Relaxed structures from a DFT study of Fe on Zn's site in ZnInGaO4 (R3m); ordered model

They can include metastable forms, forms that only their symmetry keeps from distorting, and reference structures, such as a clean host or a free molecule. Many lattices were held, and may come from another functional.

A supercell with the defect (1 Fe, 9 Ga, 9 In, 36 O and 8 Zn atoms, charge +1, net moment 5 μB), relaxed in r2SCAN:
63
Lattice="-4.9757 -8.6182 0 -9.9514 0 0 3.3171 -3.8303 -8.603" pbc="T T T"
Fe -6.638 -3.832 -8.571
O -1.655 -10.588 -8.089
O -8.291 -10.53 -8.052
O -5.022 -4.756 -8.089
O 1.701 -4.762 -8.082
O -4.979 -10.534 -8.046
O -6.638 -7.661 -8.046
O -3.312 -7.656 -8.047
O -0.001 -7.654 -8.047
O -1.654 -4.789 -8.047
O -6.637 -3.833 -6.186
Ga -8.297 -10.536 -6.083
Ga -4.976 -10.533 -6.074
O -9.969 -9.582 -6.127
O -6.636 -9.577 -6.082
O -3.304 -9.583 -6.122
Ga -9.956 -7.66 -6.074
Ga -6.634 -7.662 -6.074
Ga -3.318 -7.661 -6.071
O -8.293 -6.692 -6.107
O -4.975 -6.689 -6.122
O -1.665 -6.707 -6.076
Ga -1.66 -4.792 -6.074
O -3.331 -3.843 -6.127
O 0.01 -3.837 -6.107
Ga -11.61 -10.531 -6.047
Ga -8.299 -4.792 -6.042
Ga -4.973 -4.789 -6.047
O -9.944 -7.669 -4.125
O -6.616 -7.661 -4.112
O -3.345 -7.677 -4.11
O -8.275 -4.777 -4.111
O -4.994 -4.777 -4.118
O -1.662 -4.778 -4.126
O -6.634 -1.936 -4.118
O -3.33 -1.922 -4.135
O 0.009 -1.899 -4.112
In -6.645 -9.582 -3.066
In -11.609 -6.702 -3.06
In -13.259 -9.582 -3.038
In -9.949 -9.578 -3.044
In -8.291 -6.704 -3.042
In -4.977 -6.691 -3.038
In -9.951 -3.828 -3.042
In -6.633 -3.829 -3.003
In -3.318 -3.827 -3.044
O -11.611 -8.617 -1.988
O -8.282 -8.622 -1.987
O -6.629 -5.753 -1.971
O -9.95 -5.744 -1.993
O -3.317 -5.746 -1.988
O -8.297 -2.864 -1.971
O -4.968 -2.868 -1.98
O -1.656 -2.861 -1.988
O -4.978 -8.619 -1.888
Zn -11.586 -8.605 -0.018
Zn -8.312 -8.605 -0.02
Zn -9.951 -5.743 -0.019
Zn -6.655 -5.732 -0.004
Zn -3.295 -5.728 -0.017
Zn -8.294 -2.895 -0.004
Zn -4.973 -2.869 -0.012
Zn -1.659 -2.894 -0.02

A supercell with the defect (1 Fe, 25 Ga, 25 In, 100 O and 24 Zn atoms, charge +1, net moment 5 μB), relaxed in r2SCAN:
175
Lattice="-8.2929 -4.7879 8.603 0 9.5758 8.603 -8.2929 4.7879 -8.603" pbc="T T T"
Fe -8.293 4.788 -8.571
O -8.293 4.788 -6.186
Ga -9.956 3.828 -6.04
Ga -6.629 3.828 -6.04
Ga -8.293 6.709 -6.04
O -9.932 3.841 -4.112
O -6.653 3.841 -4.113
O -8.293 6.681 -4.113
In -13.265 1.917 -3.052
In -3.32 1.917 -3.052
In -8.293 10.53 -3.052
In -9.949 1.914 -3.033
In -6.637 1.914 -3.033
In -11.61 4.791 -3.033
In -8.293 4.788 -2.99
In -4.976 4.791 -3.033
In -9.954 7.659 -3.033
In -6.632 7.659 -3.033
O -11.609 2.873 -1.983
O -8.293 2.866 -1.969
O -4.976 2.873 -1.984
O -9.958 5.749 -1.969
O -6.628 5.749 -1.969
O -8.293 8.618 -1.984
Zn -13.239 0.008 -0.017
Zn -3.347 0.008 -0.017
Zn -11.605 2.876 -0.008
Zn -8.293 2.867 0.008
Zn -4.98 2.876 -0.008
Zn -9.956 5.748 0.008
Zn -6.629 5.748 0.008
Zn -8.293 8.613 -0.008
O -13.273 1.913 0.552
O -9.956 1.908 0.554
O -6.629 1.908 0.554
O -3.313 1.913 0.552
O -11.619 4.787 0.554
O -8.293 4.788 0.552
O -4.966 4.787 0.554
O -9.955 7.669 0.554
O -6.63 7.669 0.554
O -8.293 10.538 0.552
Ga -11.607 -0.964 2.529
Ga -8.293 -0.958 2.527
Ga -4.979 -0.964 2.529
O -13.282 -0.012 2.479
O -9.954 -0.004 2.511
O -6.631 -0.004 2.511
O -3.304 -0.012 2.479
Ga -13.273 1.913 2.525
Ga -9.954 1.913 2.526
Ga -6.632 1.913 2.526
Ga -3.313 1.913 2.525
O -14.945 2.867 2.479
O -11.617 2.869 2.507
O -8.293 2.87 2.502
O -4.968 2.869 2.507
O -1.641 2.867 2.479
Ga -14.932 4.794 2.529
Ga -11.613 4.787 2.526
Ga -8.293 4.788 2.525
Ga -4.973 4.787 2.526
Ga -1.654 4.794 2.529
O -13.273 5.745 2.511
O -9.954 5.747 2.502
O -6.632 5.747 2.502
O -3.312 5.745 2.511
Ga -13.269 7.661 2.527
Ga -9.952 7.664 2.526
Ga -6.633 7.664 2.526
Ga -3.316 7.661 2.527
O -11.612 8.623 2.511
O -8.293 8.626 2.507
O -4.973 8.623 2.511
Ga -11.617 10.534 2.529
Ga -8.293 10.538 2.525
Ga -4.968 10.534 2.529
O -9.955 11.509 2.479
O -6.63 11.509 2.479
O -11.62 -0.952 4.481
O -8.293 -0.95 4.483
O -4.966 -0.952 4.481
O -13.28 1.908 4.473
O -9.953 1.917 4.477
O -6.632 1.917 4.477
O -3.305 1.908 4.473
O -14.927 4.776 4.481
O -11.609 4.785 4.477
O -8.293 4.788 4.475
O -4.976 4.785 4.477
O -1.658 4.776 4.481
O -13.262 7.657 4.483
O -9.948 7.661 4.477
O -6.637 7.661 4.477
O -3.323 7.657 4.483
O -11.6 10.539 4.481
O -8.293 10.547 4.473
O -4.985 10.539 4.481
In -8.293 -2.857 5.555
In -9.953 0.007 5.551
In -6.633 0.007 5.551
In -11.609 2.873 5.55
In -8.293 2.876 5.55
In -4.976 2.873 5.55
In -13.263 5.741 5.551
In -9.949 5.744 5.551
In -6.636 5.744 5.551
In -3.322 5.741 5.551
In -14.913 8.61 5.555
In -11.603 8.616 5.551
In -8.293 8.618 5.55
In -4.982 8.616 5.551
In -1.672 8.61 5.555
O -9.951 -1.914 6.619
O -6.635 -1.914 6.619
O -11.608 0.961 6.619
O -8.293 0.961 6.614
O -4.977 0.961 6.619
O -13.265 3.83 6.619
O -9.951 3.831 6.615
O -6.634 3.831 6.615
O -3.321 3.83 6.619
O -14.926 6.703 6.619
O -11.607 6.702 6.614
O -8.293 6.703 6.615
O -4.978 6.702 6.614
O -1.66 6.703 6.619
O -13.268 9.575 6.619
O -9.949 9.573 6.619
O -6.637 9.573 6.619
O -3.318 9.575 6.619
Zn -9.973 -1.893 8.586
Zn -6.612 -1.894 8.586
Zn -11.606 0.965 8.593
Zn -8.293 0.975 8.582
Zn -4.98 0.965 8.593
Zn -13.26 3.83 8.593
Zn -9.947 3.833 8.585
Zn -6.638 3.833 8.585
Zn -3.325 3.83 8.593
Zn -14.919 6.673 8.586
Zn -11.595 6.695 8.582
Zn -8.293 6.698 8.585
Zn -4.99 6.695 8.583
Zn -1.666 6.673 8.586
Zn -9.947 9.569 8.593
Zn -6.638 9.569 8.593
O -8.293 -2.926 9.117
O -14.973 8.645 9.117
O -1.613 8.645 9.117
O -9.941 0.003 9.159
O -6.645 0.003 9.159
O -11.602 2.877 9.161
O -8.293 2.879 9.167
O -4.983 2.877 9.161
O -9.946 5.743 9.166
O -6.639 5.743 9.167
O -13.26 5.753 9.159
O -3.325 5.753 9.159
O -11.612 8.607 9.159
O -8.293 8.61 9.161
O -4.973 8.607 9.159
O -8.293 0.97 11.136
Ga -8.293 2.881 11.138
O -9.95 3.831 11.135
O -6.635 3.831 11.135
Ga -9.944 5.741 11.138
Ga -6.641 5.741 11.138
O -11.599 6.697 11.136
O -8.293 6.702 11.135
O -4.986 6.697 11.136
O -8.293 2.893 13.111
O -9.934 5.736 13.111
O -6.651 5.736 13.111
O -8.293 4.788 15.323

A supercell with the defect (1 Fe, 9 Ga, 9 In, 36 O and 8 Zn atoms, charge +1, net moment 5 μB), relaxed in HSE06:
63
Lattice="-4.9688 -8.6062 0 -9.9376 0 0 3.3125 -3.825 -8.6122" pbc="T T T"
Fe -6.628 -3.826 -8.581
O -1.653 -10.579 -8.094
O -8.279 -10.516 -8.052
O 1.705 -4.752 -8.087
O -5.02 -4.746 -8.094
O -4.971 -10.519 -8.046
O -6.628 -7.65 -8.046
O -3.308 -7.646 -8.048
O 0.001 -7.644 -8.047
O -1.651 -4.781 -8.047
O -6.627 -3.827 -6.184
Ga -8.286 -10.522 -6.086
Ga -4.968 -10.518 -6.076
O -9.957 -9.57 -6.125
O -6.626 -9.564 -6.082
O -3.298 -9.57 -6.12
Ga -6.624 -7.651 -6.076
Ga -3.312 -7.65 -6.074
Ga -9.942 -7.65 -6.077
O -8.281 -6.681 -6.105
O -4.967 -6.678 -6.12
O -1.663 -6.698 -6.077
Ga -1.658 -4.786 -6.077
O -3.328 -3.839 -6.125
O 0.012 -3.832 -6.105
Ga -11.593 -10.516 -6.043
Ga -8.287 -4.785 -6.037
Ga -4.965 -4.783 -6.043
O -9.93 -7.658 -4.129
O -6.605 -7.651 -4.113
O -3.341 -7.667 -4.111
O -8.263 -4.771 -4.111
O -4.987 -4.772 -4.118
O -1.659 -4.772 -4.128
O -6.625 -1.934 -4.118
O -3.325 -1.92 -4.138
O 0.009 -1.895 -4.113
In -9.934 -9.564 -3.054
In -6.635 -9.569 -3.073
In -11.592 -6.693 -3.07
In -8.279 -6.696 -3.05
In -9.938 -3.823 -3.05
In -3.312 -3.822 -3.054
In -13.241 -9.569 -3.044
In -4.969 -6.683 -3.044
In -6.623 -3.824 -3.01
O -11.593 -8.605 -2.003
O -8.27 -8.61 -2.002
O -9.936 -5.737 -2.007
O -6.62 -5.745 -1.985
O -3.311 -5.738 -2.003
O -8.285 -2.861 -1.985
O -4.96 -2.864 -1.993
O -1.654 -2.858 -2.002
O -4.97 -8.607 -1.892
Zn -11.569 -8.593 -0.024
Zn -8.299 -8.593 -0.026
Zn -9.936 -5.735 -0.024
Zn -6.645 -5.725 -0.01
Zn -3.29 -5.721 -0.024
Zn -8.281 -2.89 -0.01
Zn -4.965 -2.865 -0.017
Zn -1.655 -2.889 -0.026

A supercell with the defect (1 Fe, 9 Ga, 9 In, 36 O and 8 Zn atoms, charge +1, net moment 5 μB), relaxed in PBEsol:
63
Lattice="-4.9748 -8.6167 0 -9.9497 0 0 3.3166 -3.8296 -8.5971" pbc="T T T"
Fe -6.637 -3.831 -8.573
O -1.653 -10.588 -8.085
O -5.021 -4.753 -8.086
O 1.701 -4.761 -8.078
O -8.288 -10.528 -8.049
O -4.978 -10.531 -8.043
O -6.636 -7.66 -8.043
O -3.311 -7.655 -8.044
O 0.001 -7.653 -8.044
O -1.653 -4.787 -8.045
O -6.636 -3.833 -6.178
Ga -8.296 -10.535 -6.079
Ga -4.974 -10.532 -6.07
O -9.968 -9.581 -6.126
O -6.634 -9.576 -6.077
O -3.302 -9.582 -6.121
Ga -9.953 -7.659 -6.07
Ga -6.632 -7.66 -6.07
Ga -3.316 -7.66 -6.068
O -8.291 -6.69 -6.105
O -4.973 -6.687 -6.121
O -1.664 -6.706 -6.073
Ga -1.659 -4.791 -6.07
O -3.331 -3.843 -6.126
O 0.011 -3.837 -6.105
Ga -11.607 -10.531 -6.039
Ga -8.296 -4.791 -6.033
Ga -4.973 -4.788 -6.039
O -9.942 -7.668 -4.121
O -6.615 -7.658 -4.108
O -3.344 -7.675 -4.106
O -8.274 -4.777 -4.103
O -4.992 -4.777 -4.11
O -1.662 -4.776 -4.121
O -6.633 -1.935 -4.11
O -3.33 -1.923 -4.131
O 0.01 -1.9 -4.108
In -6.644 -9.581 -3.066
In -11.607 -6.701 -3.058
In -13.256 -9.58 -3.034
In -9.947 -9.576 -3.039
In -8.289 -6.704 -3.036
In -4.975 -6.691 -3.034
In -9.95 -3.827 -3.036
In -6.631 -3.829 -2.997
In -3.317 -3.827 -3.039
O -11.609 -8.615 -1.985
O -8.279 -8.621 -1.985
O -6.627 -5.753 -1.967
O -9.949 -5.744 -1.99
O -3.315 -5.746 -1.985
O -8.296 -2.863 -1.967
O -4.966 -2.867 -1.977
O -1.656 -2.86 -1.985
O -4.978 -8.618 -1.89
Zn -11.586 -8.603 -0.016
Zn -8.306 -8.604 -0.018
Zn -13.245 -5.73 -0.016
Zn -9.948 -5.742 -0.02
Zn -6.651 -5.734 -0.001
Zn -8.292 -2.891 -0.001
Zn -4.971 -2.868 -0.011
Zn -1.656 -2.889 -0.018
